Crystal record: CdRuGa (Cmcm)

This crystal was built from MgRuGa (Cmcm) by replacing Mg by Cd.

r2SCAN: meta-GGA DFT (VASP), gave the structure
PBEsol: plane-wave DFT (GPAW), relaxed for itself
PET-OMat-S: machine-learned potential, relaxed for itself

Computing times, on virtual CPUs of a shared Intel Xeon server
Method | k-points | One run
r2SCAN (VASP) | 9×9×8 | not given
r2SCAN (GPAW) | 9×9×8 | 2.6 min on 8 CPUs
PBEsol (GPAW) | 9×9×8 | 3.9 min on 2 CPUs
mBEEF (VASP) | 9×9×8 | not given
PET-OMat-S | n/a | under 1 s on 1 CPU
PBEsol+DMFT (w2dynamics) | 8×8×8 | not given
One run is the wall time to compute the 6-atom cell from scratch, at fixed geometry with those k-points, plus any analysis of its bands, orbitals and charges, which differs between methods. DMFT's k-points and times are for primitive cells, which can have fewer atoms, and one run covers its bands and all the iterations of its loop.

The density of states is a broadened average over interpolated bands, and can be 20% or more from the value at the Fermi level itself.

Property | r2SCAN | PBEsol | PET-OMat-S
Formation energy (eV/atom) | −0.028 | −0.020 | 0.007
Volume per atom (Å³) | 17.28 | 16.52 | 17.61
Density of states at E_F (states/eV per atom) | 0.35 | 0.39 | n/a

It has no band gap in r2SCAN, and the states at the Fermi level are mainly Ru d. Dynamical mean-field theory (PBEsol+DMFT in w2dynamics; U = 4.7 eV and J = 0.62 eV on Ru d) describes the paramagnet at 600 K. Such results depend on U and J. The paramagnet is a Fermi liquid. It has a mass enhancement of 1.2 and no large unscreened d moment.

At 0 K, PET-OMat-S finds almost no stiffness against one strain.

The crystal is orthorhombic (Cmcm). Its primitive cell in POSCAR format:
CdRuGa
1.0
2.2232 -5.1728 0
2.2232 5.1728 0
0 0 4.5086
Cd Ga Ru
2 2 2
Direct
0.9224 0.0776 0.75
0.0776 0.9224 0.25
0.644 0.356 0.75
0.356 0.644 0.25
0.2358 0.7642 0.75
0.7642 0.2358 0.25